Relaxed structures: Sn4C3Ge

Films of Sn4C3Ge with (11-20) faces were cut to different thicknesses. Each has the bulk's composition, and bare surfaces. Indices refer to the conventional cell of the ordered crystal (R3m). The in-plane lattice was held at the bulk's, and all atoms relaxed.

Sn4C3Ge (R3m), relaxed in PBE:
{"group": "R3m", "cell": {"a": 3.748, "c": 38.089}, "sites": [["C", "3a", 0, 0, 0.2428], ["C", "3a", 0, 0, 0.5001], ["C", "3a", 0, 0, 0.7571], ["Ge", "3a", 0, 0, 0.0025], ["Sn", "3a", 0, 0, 0.0727], ["Sn", "3a", 0, 0, 0.3008], ["Sn", "3a", 0, 0, 0.5583], ["Sn", "3a", 0, 0, 0.8156]]}

The (11-20) surface of Sn4C3Ge (R3m), 3.8 Å film, relaxed in PBE:
16
Lattice="12.8707 -0.0192 0 -1.0827 6.4032 0 0 0 14.8839" pbc="T T F"
Ge 12.337 3.108 5.674
C 2.924 1.265 6.646
C 8.631 4.713 6.763
C 5.211 6.227 6.752
Sn 9.93 3.035 6.925
Sn 0.823 1.206 6.991
Sn 6.55 4.657 7.127
Sn 3.152 6.122 7.23
Sn 3.693 2.921 7.653
Sn 7.092 1.455 7.756
Sn 0.282 4.407 7.893
Sn 9.388 6.237 7.959
C 9.172 1.512 8.121
C 5.752 3.026 8.132
C 2.383 4.467 8.238
Ge 11.795 6.309 9.21

The (11-20) surface of Sn4C3Ge (R3m), 5.7 Å film, relaxed in PBE:
24
Lattice="12.8707 -0.0192 0 -1.0827 6.4032 0 0 0 16.7678" pbc="T T F"
Ge 12.233 2.309 6.204
Sn 1.18 0.255 6.382
Sn 6.324 4.78 6.572
Sn 3.115 5.561 6.586
Sn 9.661 4.033 6.681
C 6.144 0.03 7.71
C 2.994 0.833 7.701
C 8.211 5.692 7.733
Sn 10.865 1.181 8.384
Sn 7.291 1.857 8.384
C 9.25 2.601 8.384
Sn 3.971 2.75 8.384
Sn 0.643 3.314 8.384
C 5.953 3.473 8.384
C 2.568 4.311 8.384
Ge 11.654 5.318 8.384
C 8.211 5.692 9.035
C 6.144 0.03 9.058
C 2.994 0.833 9.067
Sn 9.661 4.033 10.086
Sn 6.324 4.78 10.196
Sn 3.115 5.561 10.182
Sn 1.18 0.255 10.386
Ge 12.233 2.309 10.564

The (11-20) surface of Sn4C3Ge (R3m), 7.5 Å film, relaxed in PBE:
32
Lattice="12.8707 -0.0192 0 -1.0827 6.4032 0 0 0 18.6516" pbc="T T F"
Ge -0.568 3.566 5.604
Sn 1.007 1.478 6.32
C 3.133 1.533 6.629
C 5.301 6.313 6.647
C 8.552 4.67 6.682
Sn 9.822 2.951 6.829
Sn 6.448 4.527 6.944
Sn 3.191 6.146 6.887
Sn 0.38 4.127 8.185
Ge 11.765 6.293 8.198
Sn 6.953 1.173 8.336
C 9.157 1.517 8.364
Sn 3.633 2.715 8.386
C 2.528 4.656 8.362
Sn 9.119 5.94 8.352
C 5.823 3.082 8.455
C 5.282 6.283 10.197
C 3.069 1.455 10.29
Sn 9.66 2.739 10.3
Sn 6.412 4.374 10.316
C 8.615 4.718 10.288
Sn 3.092 5.916 10.266
Sn 0.922 0.925 10.467
Ge 12.307 3.092 10.453
Sn 6.989 1.326 11.707
Sn 3.733 2.944 11.764
Sn 9.28 6.153 11.823
C 9.094 1.468 11.97
C 5.842 3.111 12.005
C 2.592 4.735 12.023
Sn 0.466 4.68 12.331
Ge -0.027 0.364 13.047

The (11-20) surface of Sn4C3Ge (R3m), 9.4 Å film, relaxed in PBE:
40
Lattice="12.8707 -0.0192 0 -1.0827 6.4032 0 0 0 20.5355" pbc="T T F"
Ge -0.576 3.655 5.579
Sn 1.059 1.515 6.152
C 3.132 1.529 6.665
C 8.545 4.676 6.678
C 5.33 6.336 6.657
Sn 9.824 2.983 6.855
Sn 3.231 6.181 6.903
Sn 6.457 4.538 6.957
Ge 11.755 6.354 8.025
Sn 0.397 4.2 8.11
Sn 6.936 1.151 8.428
C 9.143 1.509 8.415
Sn 3.633 2.713 8.428
C 2.552 4.674 8.404
Sn 9.115 5.922 8.397
C 5.814 3.08 8.482
Sn 0.963 0.978 10.268
C 3.109 1.508 10.268
Sn 9.612 2.742 10.268
Ge 12.271 3.074 10.268
Sn 6.388 4.356 10.268
C 8.59 4.754 10.268
Sn 3.096 5.919 10.268
C 5.319 6.342 10.268
Sn 6.936 1.151 12.108
C 9.143 1.509 12.12
Sn 3.633 2.713 12.108
C 5.814 3.08 12.054
C 2.552 4.674 12.131
Sn 9.115 5.922 12.139
Sn 0.397 4.2 12.425
Ge 11.755 6.354 12.511
Sn 6.457 4.538 13.579
Sn 3.231 6.181 13.633
Sn 9.824 2.983 13.68
C 3.132 1.529 13.871
C 8.545 4.676 13.857
C 5.33 6.336 13.879
Sn 1.059 1.515 14.383
Ge -0.576 3.655 14.956
